Computed properties of AlB3N3As (Imm2)

This crystal was modelled from AlB3N3P (Imm2; itself made from BN by substitution) by replacing P by As.

rev-vdW-DF2: plane-wave DFT (Quantum ESPRESSO), gave the structure
HSE06@PBE: hybrid DFT (GPAW), at the rev-vdW-DF2 geometry
LDA: plane-wave DFT (VASP), at the rev-vdW-DF2 geometry

Computing times, on virtual CPUs of a shared server
Method | k-points | One run
rev-vdW-DF2 (Quantum ESPRESSO) | 7×7×7 | 3.7 min on 2 CPUs
LDA (VASP) | 7×7×7 | not given
HSE06@PBE (GPAW) | 4×4×4 | not given
One run is the wall time to compute the 8-atom cell from scratch, at fixed geometry with those k-points, plus any analysis of its bands, orbitals and charges, which differs between methods.

A machine-learned potential finds that this structure, once disturbed, distorts and gains at least 103 meV per atom.

The crystal is orthorhombic (Imm2). Its primitive cell in POSCAR format:
AlB3N3As
1.0
-2.8892 3.2479 2.5297
2.8892 -3.2479 2.5297
2.8892 3.2479 -2.5297
B N Al As
3 3 1 1
Direct
0.6733 0.6733 0
0.28 0.5601 0.2801
0.28 0.9999 0.7199
0.1424 0.6424 0.5
0.5615 0.7946 0.2331
0.5615 0.3284 0.7669
0.7696 0.2696 0.5
0.0649 0.0649 0

Al has 3 N at 1.87 to 1.89 Å; B has 1 As at 1.95 to 1.98 and 2 N at 1.45 to 1.46 Å.

Band gap (eV): rev-vdW-DF2 gives 1.04, HSE06@PBE gives 1.73, LDA gives 0.94
Formation energy (eV/atom): rev-vdW-DF2 gives −0.699
Volume per atom (Å³): rev-vdW-DF2 gives 11.87
Harmonic-mean electron mass (m_e): rev-vdW-DF2 gives 0.572, LDA gives 0.566
Harmonic-mean hole mass (m_e): rev-vdW-DF2 gives 0.54, LDA gives 0.53

In rev-vdW-DF2 the gap is indirect; the valence edge is mainly As p and N p. The tight-binding model GFN1-xTB disagrees on the harmonic-mean electron mass, giving 0.819 m_e.